Relaxed structures from a DFT study of interstitial Ti in ZrO2 (P42/nmc)

They can include metastable forms and reference structures, such as a clean host or a free molecule. Learned potentials proposed many of the starting structures, and made any amorphous part.

A periodic cell (40 O, 1 Ti and 20 Zr atoms, charge +3, net moment 1 μB), relaxed in DD-RSH-CAM:
61
Lattice="3.6008 7.2017 -5.2272 3.6008 7.2017 5.2272 7.2017 -3.6008 -5.2272" pbc="T T T"
O 9.857 2.741 -8.072
O 8.079 4.542 -7.579
Zr 9.948 4.492 -6.582
Zr 6.311 4.571 -6.496
O 6.295 6.467 -5.558
O 6.262 2.702 -5.501
O 9.92 2.726 -5.5
O 9.885 6.289 -5.455
O 13.551 9.877 -5.485
O 8.118 0.947 -5.006
O 4.54 4.484 -5.021
O 8.062 4.481 -5.006
O 11.635 8.161 -4.976
O 8.093 8.114 -4.785
Zr 8.092 2.714 -3.96
Zr 7.921 -0.734 -3.922
Zr 4.573 2.709 -3.929
Zr 4.339 6.145 -3.929
Zr 8.262 6.162 -3.921
Zr 11.696 6.396 -3.923
Ti 6.289 8.113 -3.926
Zr 11.691 9.915 -3.891
Zr 8.24 10.082 -3.931
O 6.295 6.309 -3.068
O 6.286 9.916 -3.068
O 2.704 2.677 -2.939
O 9.845 2.657 -2.874
O 6.338 2.771 -2.876
O 6.262 -0.939 -2.83
O 9.921 6.366 -2.83
O 9.923 9.885 -2.847
O 4.568 0.943 -2.355
O 8.053 0.855 -2.365
O 4.466 4.522 -2.396
O 8.131 4.571 -2.365
O 11.705 8.086 -2.351
O 8.116 11.706 -2.396
O 4.644 8.101 -2.293
O 7.938 8.123 -2.294
Zr 2.692 0.913 -1.622
Zr 6.283 4.496 -1.369
Zr 9.835 8.136 -1.355
Zr 6.3 11.733 -1.368
Zr 6.308 0.903 -1.256
Zr 2.67 4.458 -1.269
Zr 9.876 4.522 -1.255
Zr 6.29 8.115 -1.002
O 2.682 2.56 -0.331
O 6.231 2.75 -0.26
O 6.321 6.237 -0.27
O 6.26 9.991 -0.27
O 9.898 6.339 -0.228
O 4.438 4.542 0.207
O 8.147 4.467 0.251
O 4.527 8.127 0.316
O 8.054 8.101 0.314
O 0.884 0.913 0.446
Zr 8.087 6.232 1.305
Zr 4.409 6.317 1.298
O 6.277 6.35 2.289
O 4.415 8.085 2.874

A periodic cell (40 O, 1 Ti and 20 Zr atoms, charge +2, net moment 2 μB), relaxed in DD-RSH-CAM:
61
Lattice="3.6008 7.2017 -5.2272 3.6008 7.2017 5.2272 7.2017 -3.6008 -5.2272" pbc="T T T"
O 9.852 2.739 -8.094
O 8.075 4.541 -7.567
Zr 9.927 4.493 -6.589
Zr 6.31 4.55 -6.489
O 6.263 2.697 -5.513
O 9.919 2.729 -5.511
O 9.879 6.274 -5.467
O 6.285 6.405 -5.507
O 13.527 9.862 -5.499
O 8.117 0.951 -4.983
O 4.514 4.47 -5.008
O 8.063 4.476 -4.984
O 11.626 8.137 -4.961
O 8.133 8.113 -4.878
Zr 7.936 -0.749 -3.913
Zr 4.539 2.693 -3.928
Zr 8.092 2.714 -3.93
Zr 4.351 6.158 -3.937
Zr 8.247 6.176 -3.913
Zr 11.713 6.362 -3.923
Ti 6.289 8.114 -3.926
Zr 11.691 9.915 -3.921
Zr 8.229 10.07 -3.938
O 6.289 6.268 -2.977
O 6.292 9.958 -2.974
O 9.87 2.649 -2.889
O 2.699 2.671 -2.907
O 6.313 2.779 -2.891
O 9.929 9.886 -2.869
O 6.248 -0.914 -2.843
O 9.934 6.339 -2.843
O 4.539 0.946 -2.361
O 8.039 0.878 -2.352
O 4.451 4.526 -2.384
O 8.145 4.548 -2.352
O 8.131 11.702 -2.384
O 4.581 8.114 -2.345
O 8 8.11 -2.347
O 11.708 8.086 -2.339
Zr 2.692 0.913 -1.519
Zr 6.286 4.532 -1.387
Zr 9.855 8.134 -1.363
Zr 6.297 11.698 -1.386
Zr 2.67 4.478 -1.262
Zr 6.274 0.906 -1.238
Zr 9.91 4.519 -1.238
Zr 6.29 8.115 -1.106
O 2.692 2.622 -0.277
O 6.255 2.766 -0.272
O 6.324 6.267 -0.265
O 6.257 9.962 -0.264
O 9.903 6.353 -0.239
O 4.464 4.557 0.22
O 8.154 4.491 0.265
O 4.532 8.123 0.285
O 8.049 8.107 0.283
O 0.842 0.914 0.352
Zr 4.443 6.334 1.3
Zr 8.071 6.266 1.303
O 6.283 6.356 2.319
O 4.444 8.083 2.869

A periodic cell (40 O, 1 Ti and 20 Zr atoms, charge +1, net moment 1 μB), relaxed in DD-RSH-CAM:
61
Lattice="3.6008 7.2017 -5.2272 3.6008 7.2017 5.2272 7.2017 -3.6008 -5.2272" pbc="T T T"
O 9.849 2.773 -8.099
O 8.06 4.548 -7.558
Zr 9.926 4.495 -6.616
Zr 6.307 4.548 -6.462
O 6.257 2.682 -5.522
O 9.926 2.744 -5.521
O 9.913 6.245 -5.472
O 6.291 6.429 -5.494
O 13.495 9.851 -5.516
O 8.151 0.954 -4.978
O 4.547 4.484 -5.012
O 8.032 4.473 -4.979
O 8.202 8.105 -4.886
O 11.596 8.127 -4.94
Zr 7.989 -0.78 -3.911
Zr 4.526 2.721 -3.934
Zr 8.091 2.713 -3.926
Zr 4.381 6.211 -3.942
Zr 8.193 6.207 -3.91
Zr 11.685 6.35 -3.918
Ti 6.291 8.116 -3.926
Zr 11.693 9.914 -3.926
Zr 8.199 10.015 -3.942
O 6.282 6.202 -2.967
O 6.298 10.027 -2.966
O 2.689 2.637 -2.917
O 9.878 2.619 -2.911
O 6.304 2.809 -2.912
O 9.933 9.855 -2.873
O 6.261 -0.945 -2.839
O 9.92 6.372 -2.84
O 4.559 0.943 -2.359
O 4.423 4.493 -2.379
O 4.607 8.114 -2.357
O 7.975 8.115 -2.358
O 8.159 11.735 -2.381
O 8.028 0.909 -2.336
O 8.156 4.517 -2.336
O 11.722 8.079 -2.33
Zr 2.691 0.913 -1.549
Zr 6.277 4.525 -1.416
Zr 9.855 8.131 -1.388
Zr 6.305 11.704 -1.414
Zr 6.28 0.899 -1.208
Zr 2.672 4.478 -1.236
Zr 9.904 4.527 -1.207
Zr 6.291 8.115 -1.074
O 2.69 2.597 -0.266
O 6.287 2.777 -0.288
O 6.32 6.245 -0.266
O 6.26 9.983 -0.265
O 9.872 6.382 -0.244
O 4.431 4.542 0.217
O 0.777 0.92 0.344
O 8.185 4.5 0.287
O 4.566 8.113 0.294
O 8.014 8.116 0.293
Zr 4.455 6.306 1.294
Zr 8.1 6.278 1.308
O 6.292 6.39 2.31
O 4.423 8.085 2.869

A periodic cell (40 O, 1 Ti and 20 Zr atoms), relaxed in DD-RSH-CAM:
61
Lattice="3.6008 7.2017 -5.2272 3.6008 7.2017 5.2272 7.2017 -3.6008 -5.2272" pbc="T T T"
O 9.864 2.735 -8.104
O 8.084 4.526 -7.552
Zr 9.933 4.487 -6.601
Zr 6.314 4.528 -6.481
O 6.279 2.68 -5.526
O 9.932 2.719 -5.526
O 9.912 6.259 -5.491
O 13.506 9.852 -5.518
O 6.307 6.361 -5.432
O 8.139 0.939 -4.975
O 4.532 4.46 -4.996
O 8.07 4.46 -4.976
O 8.169 8.1 -4.972
O 11.644 8.105 -4.937
Zr 8.009 -0.814 -3.918
Zr 4.519 2.683 -3.931
Zr 8.103 2.7 -3.924
Zr 4.415 6.208 -3.932
Zr 8.195 6.213 -3.918
Zr 11.722 6.317 -3.918
Ti 6.305 8.101 -3.925
Zr 11.706 9.903 -3.927
Zr 8.193 9.995 -3.93
O 6.262 -0.93 -2.855
O 9.901 2.639 -2.916
O 2.702 2.674 -2.87
O 6.307 2.761 -2.914
O 6.302 6.235 -2.881
O 9.944 6.33 -2.856
O 9.946 9.866 -2.876
O 6.303 9.965 -2.878
O 4.54 0.927 -2.385
O 4.463 4.493 -2.359
O 4.564 8.098 -2.421
O 8.044 8.103 -2.42
O 8.145 11.709 -2.361
O 8.056 0.9 -2.335
O 8.155 4.5 -2.335
O 11.725 8.075 -2.325
Zr 2.701 0.899 -1.42
Zr 6.302 4.535 -1.37
Zr 9.875 8.113 -1.372
Zr 6.31 11.669 -1.371
Zr 6.271 0.894 -1.255
Zr 2.69 4.471 -1.253
Zr 9.936 4.506 -1.253
Zr 6.304 8.102 -1.207
O 6.303 2.748 -0.29
O 9.899 6.343 -0.264
O 2.703 2.639 -0.201
O 6.33 6.265 -0.239
O 6.276 9.938 -0.237
O 4.475 4.541 0.23
O 4.527 8.102 0.246
O 8.077 8.102 0.247
O 0.841 0.899 0.254
O 8.163 4.497 0.29
Zr 4.489 6.318 1.296
Zr 8.088 6.284 1.308
O 6.305 6.326 2.356
O 4.465 8.075 2.841

A periodic cell (40 O and 20 Zr atoms), relaxed in DD-RSH-CAM:
60
Lattice="3.6008 7.2017 -5.2272 3.6008 7.2017 5.2272 7.2017 -3.6008 -5.2272" pbc="T T T"
O 9.916 2.707 -8.13
O 8.094 4.477 -7.533
Zr 6.296 4.501 -6.515
Zr 9.894 4.503 -6.533
O 6.314 2.694 -5.514
O 9.896 2.707 -5.512
O 6.282 6.307 -5.518
O 9.914 6.296 -5.518
O 13.526 9.899 -5.514
O 8.119 0.893 -4.917
O 4.518 4.493 -4.919
O 8.087 4.509 -4.917
O 8.114 8.092 -4.92
O 11.691 8.115 -4.92
Zr 8.096 -0.899 -3.889
Zr 4.506 2.696 -3.898
Zr 8.101 2.701 -3.927
Zr 4.505 6.301 -3.926
Zr 8.109 6.301 -3.889
Zr 11.714 6.303 -3.931
Zr 8.098 9.903 -3.925
Zr 11.704 9.902 -3.884
O 6.284 -0.913 -2.905
O 2.695 2.697 -2.904
O 6.314 2.708 -2.898
O 9.889 2.691 -2.897
O 6.293 6.313 -2.899
O 9.92 6.311 -2.906
O 6.311 9.888 -2.899
O 9.89 9.894 -2.903
O 4.504 0.914 -2.309
O 8.1 0.869 -2.303
O 4.505 4.492 -2.303
O 8.106 4.528 -2.303
O 4.499 8.125 -2.304
O 8.106 8.076 -2.305
O 11.713 8.124 -2.305
O 8.1 11.71 -2.303
Zr 2.698 0.902 -1.306
Zr 6.298 0.896 -1.292
Zr 2.707 4.503 -1.288
Zr 6.305 4.495 -1.301
Zr 9.909 4.506 -1.291
Zr 6.303 8.102 -1.294
Zr 9.912 8.1 -1.306
Zr 6.3 11.708 -1.3
O 2.725 2.695 -0.29
O 6.283 2.703 -0.287
O 6.322 6.291 -0.288
O 9.896 6.307 -0.291
O 6.288 9.912 -0.287
O 0.89 0.911 0.31
O 4.487 4.51 0.308
O 8.119 4.487 0.306
O 4.523 8.094 0.307
O 8.085 8.109 0.307
Zr 4.495 6.306 1.331
Zr 8.091 6.298 1.294
O 6.31 6.301 2.323
O 4.5 8.083 2.918

A periodic cell (40 O, 1 Ti and 20 Zr atoms, charge +4), relaxed in HSE06:
61
Lattice="3.6008 7.2017 -5.2272 3.6008 7.2017 5.2272 7.2017 -3.6008 -5.2272" pbc="T T T"
O 9.804 2.632 -7.909
O 8.074 4.529 -7.58
Zr 9.847 4.493 -6.498
Zr 6.313 4.551 -6.495
O 6.328 6.592 -5.795
O 6.329 2.676 -5.39
O 9.861 2.695 -5.386
O 9.909 6.285 -5.358
O 13.536 9.899 -5.318
O 4.603 4.538 -4.976
O 8.009 4.53 -4.954
O 11.688 8.155 -4.985
O 8.179 0.842 -4.949
O 8.174 8.093 -4.787
Ti 6.293 8.084 -4.545
Zr 4.681 2.686 -3.954
Zr 8.092 2.689 -3.962
Zr 11.7 6.348 -4.033
Zr 7.842 -0.833 -3.774
Zr 4.267 6.162 -3.776
Zr 8.348 6.203 -3.774
Zr 11.696 9.886 -3.831
Zr 8.318 10.004 -3.778
O 6.286 6.672 -3.233
O 6.302 9.495 -3.231
O 2.738 2.709 -3.108
O 9.774 2.642 -2.751
O 6.409 2.72 -2.752
O 6.162 -0.905 -2.732
O 10.027 6.265 -2.732
O 9.982 9.934 -2.685
O 4.64 0.996 -2.443
O 4.532 4.537 -2.35
O 8.056 11.633 -2.353
O 8.107 0.705 -2.316
O 8.081 4.652 -2.324
O 11.715 8.035 -2.349
O 4.388 8.1 -2.254
O 8.202 8.064 -2.261
Zr 2.693 0.882 -2.075
Zr 6.32 0.871 -1.255
Zr 2.672 4.418 -1.265
Zr 9.865 4.494 -1.254
Zr 6.294 8.084 -1.303
Zr 9.939 8.075 -1.268
Zr 6.295 4.372 -1.229
Zr 6.292 11.797 -1.226
O 2.656 2.375 -0.567
O 6.359 6.22 -0.471
O 6.243 9.948 -0.467
O 6.255 2.669 -0.092
O 9.885 6.281 -0.132
O 8.103 4.412 0.24
O 4.385 4.43 0.252
O 4.582 8.067 0.296
O 8.019 8.102 0.287
O 0.813 0.873 0.447
Zr 8.092 6.222 1.193
Zr 4.301 6.281 1.279
O 6.25 6.255 2.117
O 4.346 7.96 2.793

A periodic cell (40 O, 1 Ti and 20 Zr atoms, charge +4), relaxed in DD-RSH-CAM:
61
Lattice="3.6008 7.2017 -5.2272 3.6008 7.2017 5.2272 7.2017 -3.6008 -5.2272" pbc="T T T"
O 9.801 2.632 -7.924
O 8.071 4.536 -7.564
Zr 9.848 4.49 -6.497
Zr 6.316 4.555 -6.491
O 6.329 6.602 -5.803
O 6.328 2.68 -5.397
O 9.863 2.691 -5.393
O 9.906 6.288 -5.363
O 13.537 9.9 -5.329
O 4.599 4.534 -4.963
O 11.689 8.155 -4.973
O 8.173 0.842 -4.935
O 8.016 4.529 -4.941
O 8.168 8.093 -4.769
Ti 6.294 8.083 -4.543
Zr 4.686 2.68 -3.958
Zr 8.091 2.688 -3.968
Zr 11.701 6.347 -4.034
Zr 7.837 -0.833 -3.773
Zr 4.262 6.161 -3.777
Zr 8.348 6.202 -3.774
Zr 11.696 9.886 -3.832
Zr 8.325 10.003 -3.778
O 6.284 6.684 -3.252
O 6.302 9.483 -3.251
O 2.74 2.694 -3.123
O 9.772 2.637 -2.762
O 6.411 2.726 -2.762
O 6.16 -0.904 -2.745
O 10.028 6.264 -2.747
O 9.987 9.933 -2.699
O 4.642 1.001 -2.435
O 8.102 0.703 -2.307
O 4.528 4.542 -2.339
O 8.086 4.655 -2.314
O 11.719 8.027 -2.334
O 8.059 11.626 -2.341
O 4.385 8.098 -2.242
O 8.206 8.065 -2.247
Zr 2.692 0.881 -2.076
Zr 6.315 0.869 -1.255
Zr 2.669 4.416 -1.261
Zr 9.87 4.496 -1.253
Zr 6.294 8.084 -1.31
Zr 9.94 8.079 -1.266
Zr 6.296 4.378 -1.229
Zr 6.292 11.794 -1.226
O 2.655 2.365 -0.574
O 6.363 6.224 -0.484
O 6.237 9.945 -0.481
O 6.254 2.67 -0.104
O 9.886 6.278 -0.138
O 4.388 4.431 0.265
O 8.103 4.412 0.252
O 4.58 8.068 0.303
O 8.02 8.101 0.294
O 0.821 0.873 0.467
Zr 8.092 6.225 1.192
Zr 4.299 6.286 1.276
O 6.249 6.271 2.101
O 4.343 7.956 2.8

A periodic cell (40 O, 1 Ti and 20 Zr atoms, charge +4), relaxed in r2SCAN:
61
Lattice="3.6008 7.2017 -5.2272 3.6008 7.2017 5.2272 7.2017 -3.6008 -5.2272" pbc="T T T"
O 9.806 2.634 -7.897
O 8.08 4.528 -7.597
Zr 9.849 4.492 -6.498
Zr 6.312 4.551 -6.502
O 6.328 6.575 -5.779
O 6.331 2.675 -5.385
O 9.86 2.695 -5.381
O 9.911 6.282 -5.354
O 13.531 9.899 -5.31
O 8.183 0.844 -4.961
O 4.602 4.54 -4.992
O 8.005 4.527 -4.966
O 11.688 8.154 -4.995
O 8.184 8.093 -4.812
Ti 6.292 8.083 -4.532
Zr 4.674 2.69 -3.958
Zr 8.092 2.688 -3.954
Zr 11.703 6.347 -4.027
Zr 7.843 -0.83 -3.778
Zr 4.269 6.16 -3.776
Zr 8.346 6.2 -3.778
Zr 11.697 9.885 -3.831
Zr 8.316 10.004 -3.778
O 6.286 6.655 -3.207
O 6.301 9.511 -3.205
O 2.74 2.725 -3.088
O 6.162 -0.905 -2.721
O 6.403 2.711 -2.742
O 9.78 2.651 -2.742
O 10.027 6.265 -2.721
O 9.981 9.932 -2.673
O 4.637 0.988 -2.456
O 4.536 4.53 -2.362
O 11.709 8.037 -2.367
O 8.052 11.641 -2.365
O 8.113 0.716 -2.327
O 8.075 4.643 -2.334
O 4.392 8.1 -2.273
O 8.199 8.065 -2.278
Zr 2.693 0.882 -2.06
Zr 6.321 0.873 -1.256
Zr 2.673 4.419 -1.273
Zr 9.865 4.493 -1.254
Zr 6.294 8.084 -1.297
Zr 9.938 8.076 -1.268
Zr 6.294 4.369 -1.229
Zr 6.293 11.8 -1.226
O 2.655 2.392 -0.55
O 6.352 6.22 -0.45
O 6.25 9.948 -0.446
O 6.259 2.669 -0.083
O 9.883 6.284 -0.128
O 4.386 4.427 0.237
O 8.103 4.412 0.231
O 4.582 8.067 0.283
O 8.019 8.102 0.275
O 0.802 0.873 0.422
Zr 8.09 6.222 1.197
Zr 4.309 6.277 1.276
O 6.25 6.239 2.137
O 4.349 7.97 2.781
